Relaxed structures: Th7Te12

One point defect at a time was put into Th7Te12: Te interstitial; N interstitial; C interstitial. The perfect cell has 38 atoms. Its lattice was held, and the atoms relaxed.

A neutral N interstitial in Th7Te12 (P-6), 38-atom cell, relaxed in r2SCAN:
{"group": "P-6", "cell": {"a": 12.569, "c": 8.77}, "sites": [["N", "1f", "2/3", "1/3", 0.5], ["Te", "3j", 0.0126, 0.2549, 0], ["Te", "3j", 0.1372, 0.6273, 0], ["Te", "3k", 0.0039, 0.2563, 0.5], ["Te", "3k", 0.1295, 0.6223, 0.5], ["Te", "6l", 0.215, 0.2101, 0.2546], ["Te", "6l", 0.518, 0.1273, 0.2315], ["Th", "1a", 0, 0, 0], ["Th", "1b", 0, 0, 0.5], ["Th", "3j", 0.4259, 0.2725, 0], ["Th", "3k", 0.4695, 0.282, 0.5], ["Th", "6l", 0.1639, 0.4498, 0.2519]]}

A neutral N interstitial in Th7Te12 (P-6), 38-atom cell, relaxed in PBEsol:
{"group": "P-6", "cell": {"a": 12.411, "c": 8.569}, "sites": [["N", "1f", "2/3", "1/3", 0.5], ["Te", "3j", 0.0123, 0.2542, 0], ["Te", "3j", 0.1364, 0.6263, 0], ["Te", "3k", 0.0034, 0.2549, 0.5], ["Te", "3k", 0.128, 0.622, 0.5], ["Te", "6l", 0.2155, 0.2105, 0.2556], ["Te", "6l", 0.5159, 0.1264, 0.2322], ["Th", "1a", 0, 0, 0], ["Th", "1b", 0, 0, 0.5], ["Th", "3j", 0.4278, 0.2739, 0], ["Th", "3k", 0.4679, 0.2825, 0.5], ["Th", "6l", 0.1644, 0.4501, 0.2521]]}

A neutral C interstitial in Th7Te12 (P-6), 38-atom cell, relaxed in r2SCAN:
{"group": "P-6", "cell": {"a": 12.569, "c": 8.77}, "sites": [["C", "1f", "2/3", "1/3", 0.5], ["Te", "3j", 0.0119, 0.2546, 0], ["Te", "3j", 0.1384, 0.6285, 0], ["Te", "3k", 0.0035, 0.2559, 0.5], ["Te", "3k", 0.1312, 0.6234, 0.5], ["Te", "6l", 0.213, 0.2088, 0.2532], ["Te", "6l", 0.5182, 0.1276, 0.2291], ["Th", "1a", 0, 0, 0], ["Th", "1b", 0, 0, 0.5], ["Th", "3j", 0.4252, 0.2729, 0], ["Th", "3k", 0.4691, 0.2833, 0.5], ["Th", "6l", 0.1618, 0.4484, 0.2517]]}

A neutral C interstitial in Th7Te12 (P-6), 38-atom cell, relaxed in PBEsol:
{"group": "P-6", "cell": {"a": 12.411, "c": 8.569}, "sites": [["C", "1f", "2/3", "1/3", 0.5], ["Te", "3j", 0.0114, 0.254, 0], ["Te", "3j", 0.1373, 0.6272, 0], ["Te", "3k", 0.003, 0.2546, 0.5], ["Te", "3k", 0.1298, 0.6232, 0.5], ["Te", "6l", 0.2135, 0.2093, 0.2543], ["Te", "6l", 0.5165, 0.1275, 0.231], ["Th", "1a", 0, 0, 0], ["Th", "1b", 0, 0, 0.5], ["Th", "3j", 0.4276, 0.2744, 0], ["Th", "3k", 0.4665, 0.2834, 0.5], ["Th", "6l", 0.1626, 0.4491, 0.2519]]}
